Relaxed structures: Mo2S2SeTe

One point defect at a time was put into Mo2S2SeTe: S vacancy (site 2 of 2); Se vacancy; Te-on-Mo antisite (next to 6 S). The perfect cell has 24 atoms. Its lattice was held, and the atoms relaxed.

Mo2S2SeTe (P3m1), relaxed in PBE+D3(BJ) (VASP):
{"group": "P3m1", "cell": {"a": 3.261, "c": 12.635}, "sites": [["Mo", "1a", 0, 0, 0.2462], ["Mo", "1c", "2/3", "1/3", 0.7608], ["S", "1c", "2/3", "1/3", 0.125], ["S", "1c", "2/3", "1/3", 0.3673], ["Se", "1a", 0, 0, 0.8927], ["Te", "1a", 0, 0, 0.608]]}

A neutral S vacancy (site 2 of 2) in Mo2S2SeTe (P3m1), 24-atom cell, spin-polarized, relaxed in PBE+D3(BJ) (VASP):
{"group": "P3m1", "cell": {"a": 6.522, "c": 12.635}, "sites": [["Mo", "1a", 0, 0, 0.7618], ["Mo", "1c", "2/3", "1/3", 0.2463], ["Mo", "3d", 0.0004, 0.5002, 0.7618], ["Mo", "3d", 0.1667, 0.3333, 0.2451], ["S", "1a", 0, 0, 0.3613], ["S", "3d", 0.006, 0.503, 0.3666], ["S", "3d", 0.5015, 0.003, 0.1254], ["Se", "1c", "2/3", "1/3", 0.8934], ["Se", "3d", 0.1666, 0.3331, 0.8937], ["Te", "1c", "2/3", "1/3", 0.6089], ["Te", "3d", 0.1666, 0.3331, 0.6085]]}

A neutral Se vacancy in Mo2S2SeTe (P3m1), 24-atom cell, relaxed in PBE+D3(BJ) (VASP):
{"group": "P3m1", "cell": {"a": 6.522, "c": 12.635}, "sites": [["Mo", "1a", 0, 0, 0.2458], ["Mo", "1b", "1/3", "2/3", 0.7634], ["Mo", "3d", 0.0001, 0.5, 0.2452], ["Mo", "3d", 0.3189, 0.1595, 0.7608], ["S", "1b", "1/3", "2/3", 0.1238], ["S", "1b", "1/3", "2/3", 0.3662], ["S", "3d", 0.3324, 0.1662, 0.1242], ["S", "3d", 0.334, 0.167, 0.3664], ["Se", "3d", 0.5004, 0.0008, 0.8926], ["Te", "1a", 0, 0, 0.6039], ["Te", "3d", 0.5021, 0.0041, 0.6122]]}

A neutral Te-on-Mo antisite (next to 6 S) in Mo2S2SeTe (P3m1), 24-atom cell, relaxed in PBE+D3(BJ) (VASP):
{"group": "P3m1", "cell": {"a": 6.522, "c": 12.635}, "sites": [["Mo", "1b", "1/3", "2/3", 0.7614], ["Mo", "3d", 0.3332, 0.1666, 0.7611], ["Mo", "3d", 0.5024, 0.0048, 0.2462], ["S", "1b", "1/3", "2/3", 0.1277], ["S", "1b", "1/3", "2/3", 0.3648], ["S", "3d", 0.3547, 0.1774, 0.3715], ["S", "3d", 0.356, 0.178, 0.1203], ["Se", "1a", 0, 0, 0.893], ["Se", "3d", 0.5, 0, 0.893], ["Te", "1a", 0, 0, 0.2446], ["Te", "1a", 0, 0, 0.608], ["Te", "3d", 0.0005, 0.5002, 0.6082]]}
